Relaxed structures: Fe2B3

The amount of Ni in Fe2B3 was varied, by putting it in place of one Fe atom in cells of 40 and 10 atoms. In each cell the atoms and the lattice relaxed.

Fe2B3 (P63/mmc), relaxed in r2SCAN (our DFT code):
{"group": "P6_3/mmc", "cell": {"a": 2.749, "c": 11.818}, "sites": [["B", "2c", "1/3", "2/3", 0.25], ["B", "4f", "1/3", "2/3", 0.033], ["Fe", "4f", "1/3", "2/3", 0.641]]}

Fe2B3 (P63/mmc), relaxed in PBEsol (our DFT code):
{"group": "P6_3/mmc", "cell": {"a": 2.736, "c": 11.819}, "sites": [["B", "2c", "1/3", "2/3", 0.25], ["B", "4f", "1/3", "2/3", 0.0332], ["Fe", "4f", "1/3", "2/3", 0.641]]}

Fe2B3 (P63/mmc), relaxed in AM05 (Quantum ESPRESSO):
{"group": "P6_3/mmc", "cell": {"a": 2.726, "c": 11.799}, "sites": [["B", "2c", "1/3", "2/3", 0.25], ["B", "4f", "1/3", "2/3", 0.0332], ["Fe", "4f", "1/3", "2/3", 0.641]]}

Fe2B3 (P63/mmc), relaxed in HSE06 (our DFT code):
{"group": "P6_3/mmc", "cell": {"a": 2.712, "c": 11.818}, "sites": [["B", "2c", "1/3", "2/3", 0.25], ["B", "4f", "1/3", "2/3", 0.0347], ["Fe", "4f", "1/3", "2/3", 0.6409]]}

Fe2B3 (P63/mmc), relaxed in HISS (our DFT code):
{"group": "P6_3/mmc", "cell": {"a": 2.689, "c": 11.794}, "sites": [["B", "2c", "1/3", "2/3", 0.25], ["B", "4f", "1/3", "2/3", 0.0354], ["Fe", "4f", "1/3", "2/3", 0.6408]]}

Ni substituting for Fe in Fe2B3 (P63/mmc), 6.25% Ni, relaxed in r2SCAN (our DFT code):
{"group": "P3m1", "cell": {"a": 5.52, "c": 11.776}, "sites": [["B", "1a", 0, 0, 0.0327], ["B", "1a", 0, 0, 0.2499], ["B", "1a", 0, 0, 0.465], ["B", "1c", "2/3", "1/3", 0.5331], ["B", "1c", "2/3", "1/3", 0.7508], ["B", "1c", "2/3", "1/3", 0.9676], ["B", "3d", 0.0002, 0.5001, 0.2502], ["B", "3d", 0.0003, 0.5001, 0.0331], ["B", "3d", 0.1666, 0.3332, 0.9667], ["B", "3d", 0.1684, 0.3368, 0.5327], ["B", "3d", 0.1697, 0.3394, 0.751], ["B", "3d", 0.5008, 0.0016, 0.4668], ["Fe", "1a", 0, 0, 0.8574], ["Fe", "1c", "2/3", "1/3", 0.1412], ["Fe", "1c", "2/3", "1/3", 0.3588], ["Fe", "3d", 0.1665, 0.333, 0.3594], ["Fe", "3d", 0.1667, 0.3334, 0.1411], ["Fe", "3d", 0.5001, 0.0003, 0.6411], ["Fe", "3d", 0.5005, 0.001, 0.8589], ["Ni", "1a", 0, 0, 0.6409]]}

Ni substituting for Fe in Fe2B3 (P63/mmc), 6.25% Ni, relaxed in PBEsol (our DFT code):
{"group": "P3m1", "cell": {"a": 5.493, "c": 11.785}, "sites": [["B", "1a", 0, 0, 0.0331], ["B", "1a", 0, 0, 0.2498], ["B", "1a", 0, 0, 0.4646], ["B", "1c", "2/3", "1/3", 0.5334], ["B", "1c", "2/3", "1/3", 0.7503], ["B", "1c", "2/3", "1/3", 0.9674], ["B", "3d", 0.0002, 0.5001, 0.2502], ["B", "3d", 0.0003, 0.5001, 0.0333], ["B", "3d", 0.1666, 0.3332, 0.9666], ["B", "3d", 0.1682, 0.3364, 0.533], ["B", "3d", 0.1691, 0.3382, 0.7505], ["B", "3d", 0.5008, 0.0016, 0.4669], ["Fe", "1a", 0, 0, 0.8579], ["Fe", "1c", "2/3", "1/3", 0.1413], ["Fe", "1c", "2/3", "1/3", 0.3587], ["Fe", "3d", 0.1666, 0.3331, 0.3593], ["Fe", "3d", 0.1667, 0.3335, 0.1412], ["Fe", "3d", 0.5002, 0.0004, 0.6411], ["Fe", "3d", 0.5005, 0.0011, 0.8589], ["Ni", "1a", 0, 0, 0.6408]]}

Ni substituting for Fe in Fe2B3 (P63/mmc), 6.25% Ni, relaxed in HSE06 (our DFT code):
{"group": "P3m1", "cell": {"a": 5.45, "c": 11.779}, "sites": [["B", "1a", 0, 0, 0.0336], ["B", "1a", 0, 0, 0.2502], ["B", "1a", 0, 0, 0.4636], ["B", "1c", "2/3", "1/3", 0.5336], ["B", "1c", "2/3", "1/3", 0.7534], ["B", "1c", "2/3", "1/3", 0.9665], ["B", "3d", 0.0003, 0.5001, 0.0347], ["B", "3d", 0.0005, 0.5002, 0.2501], ["B", "3d", 0.1662, 0.3324, 0.9649], ["B", "3d", 0.1699, 0.3397, 0.5328], ["B", "3d", 0.1738, 0.3476, 0.7537], ["B", "3d", 0.5012, 0.0025, 0.4636], ["Fe", "1a", 0, 0, 0.8563], ["Fe", "1c", "2/3", "1/3", 0.1412], ["Fe", "1c", "2/3", "1/3", 0.3588], ["Fe", "3d", 0.1665, 0.333, 0.1409], ["Fe", "3d", 0.1665, 0.333, 0.3595], ["Fe", "3d", 0.5004, 0.0007, 0.6408], ["Fe", "3d", 0.5005, 0.0009, 0.8596], ["Ni", "1a", 0, 0, 0.6409]]}

Ni substituting for Fe in Fe2B3 (P63/mmc), 6.25% Ni, relaxed in HISS (our DFT code):
{"group": "P3m1", "cell": {"a": 5.404, "c": 11.762}, "sites": [["B", "1a", 0, 0, 0.0339], ["B", "1a", 0, 0, 0.2507], ["B", "1a", 0, 0, 0.4632], ["B", "1c", "2/3", "1/3", 0.5342], ["B", "1c", "2/3", "1/3", 0.7534], ["B", "1c", "2/3", "1/3", 0.9661], ["B", "3d", 0.0004, 0.5002, 0.0355], ["B", "3d", 0.0005, 0.5002, 0.2502], ["B", "3d", 0.166, 0.332, 0.9642], ["B", "3d", 0.1704, 0.3407, 0.5328], ["B", "3d", 0.1751, 0.3501, 0.7546], ["B", "3d", 0.5014, 0.0029, 0.4623], ["Fe", "1a", 0, 0, 0.8561], ["Fe", "1c", "2/3", "1/3", 0.1412], ["Fe", "1c", "2/3", "1/3", 0.3588], ["Fe", "3d", 0.1664, 0.3329, 0.1408], ["Fe", "3d", 0.1664, 0.3329, 0.3596], ["Fe", "3d", 0.5004, 0.0008, 0.6406], ["Fe", "3d", 0.5006, 0.0012, 0.8599], ["Ni", "1a", 0, 0, 0.6407]]}

Ni substituting for Fe in Fe2B3 (P63/mmc), 25% Ni, relaxed in r2SCAN (our DFT code):
10
Lattice="2.7908 0 0 -1.3954 2.4169 0 0 0 11.6656" pbc="T T T"
B 0 1.611 0.384
Fe 1.395 0.806 1.649
B 0 1.611 2.922
Fe 1.395 0.806 4.2
B 0 1.611 5.434
B 1.395 0.806 6.203
Ni 0 1.611 7.485
B 1.395 0.806 8.78
Fe 0 1.611 9.997
B 1.395 0.806 11.275

Ni substituting for Fe in Fe2B3 (P63/mmc), 25% Ni, relaxed in PBEsol (our DFT code):
10
Lattice="2.7752 0 0 -1.3876 2.4034 0 0 0 11.6805" pbc="T T T"
B 0 1.602 0.388
Fe 1.388 0.801 1.652
B 0 1.602 2.926
Fe 1.388 0.801 4.205
B 0 1.602 5.437
B 1.388 0.801 6.212
Ni 0 1.602 7.495
B 1.388 0.801 8.786
Fe 0 1.602 10.012
B 1.388 0.801 11.289

Ni substituting for Fe in Fe2B3 (P63/mmc), 25% Ni, relaxed in AM05 (Quantum ESPRESSO):
10
Lattice="2.7642 0 0 -1.3821 2.3938 0 0 0 11.6648" pbc="T T T"
B 0 1.596 0.388
Fe 1.382 0.798 1.649
B 0 1.596 2.922
Fe 1.382 0.798 4.199
B 0 1.596 5.428
B 1.382 0.798 6.205
Ni 0 1.596 7.484
B 1.382 0.798 8.774
Fe 0 1.596 10
B 1.382 0.798 11.274

Ni substituting for Fe in Fe2B3 (P63/mmc), 25% Ni, relaxed in HSE06 (our DFT code):
10
Lattice="2.7545 0 0 -1.3773 2.3855 0 0 0 11.6971" pbc="T T T"
B 0 1.59 0.397
Fe 1.377 0.795 1.65
B 0 1.59 2.929
Fe 1.377 0.795 4.21
B 0 1.59 5.42
B 1.377 0.795 6.222
Ni 0 1.59 7.497
B 1.377 0.795 8.841
Fe 0 1.59 10.031
B 1.377 0.795 11.287

Ni substituting for Fe in Fe2B3 (P63/mmc), 25% Ni, relaxed in HISS (our DFT code):
10
Lattice="2.7329 0 0 -1.3665 2.3668 0 0 0 11.6753" pbc="T T T"
B 0 1.578 0.404
Fe 1.366 0.789 1.646
B 0 1.578 2.923
Fe 1.366 0.789 4.203
B 0 1.578 5.399
B 1.366 0.789 6.213
Ni 0 1.578 7.481
B 1.366 0.789 8.836
Fe 0 1.578 10.013
B 1.366 0.789 11.258
